Orthorhombic MnAg3 from first principles

This crystal was modelled from CoAg3 (Pmm2; itself made from PtAu by substitution) by replacing Co by Mn.

Method
The geometry is from PBEsol (GPAW, 650 eV cutoff) under symmetry constraints. Single-point runs followed with r2SCAN (VASP). Values from the machine-learned potential PET-OMat-S and PBE (VASP) follow a separate relaxation.

Computing times, on virtual CPUs of a shared server
Method | k-points | One run
PBEsol (GPAW) | 13×8×7 | 82 s on 8 CPUs
PBE (VASP) | 13×8×7 | not given
r2SCAN (VASP) | 13×8×7 | not given
PET-OMat-S | n/a | under 1 s on 1 CPU
One run is the wall time to compute the 4-atom cell from scratch, at fixed geometry with those k-points, plus any analysis of its bands, orbitals and charges, which differs between methods.

The density of states is a broadened average over interpolated bands, and can be 20% or more from the value at the Fermi level itself. In a related crystal, the mean Fermi velocity still moved on a denser k-mesh. The formation energy's elemental references include antiferromagnetic fcc Mn. The Fermi velocity is from interpolated bands, which at times puts it 10 to 20% too low. Bulk MnAg3 was computed with parallel spins. At its relaxed geometry under PBEsol, one antiparallel start ends about 20 meV per magnetic atom higher, and no other order was tried.

Structure
The crystal is orthorhombic, Pmm2 (No. 25), with a = 2.828 Å, b = 4.655 Å, c = 4.909 Å. Its sites are Mn 1a (0, 0, 0.830); Ag 1c (1/2, 0, 0.329), 1d (1/2, 1/2, 0.001), 1b (0, 1/2, 0.507).

Properties
Property | PBEsol | PET-OMat-S | r2SCAN | PBE
Formation energy (eV/atom) | 0.231 | 0.159 | n/a | 0.173
Spin moment per atom (μB) | 1.00 | n/a | 1.07 | 1.02
Volume per atom (Å³) | 16.15 | 17.29 | n/a | 17.22
Bulk modulus (GPa) | n/a | 86 | n/a | n/a
Density of states at E_F (states/eV per atom) | 0.49 | n/a | 0.43 | 0.51
Mean Fermi velocity (10⁵ m/s) | 5.3 | n/a | 6.4 | 5.4

It has no band gap in PBEsol.

Stability
At 0 K, PET-OMat-S finds no imaginary vibration in a supercell of 64 atoms. In PBEsol it is unstable against its elements.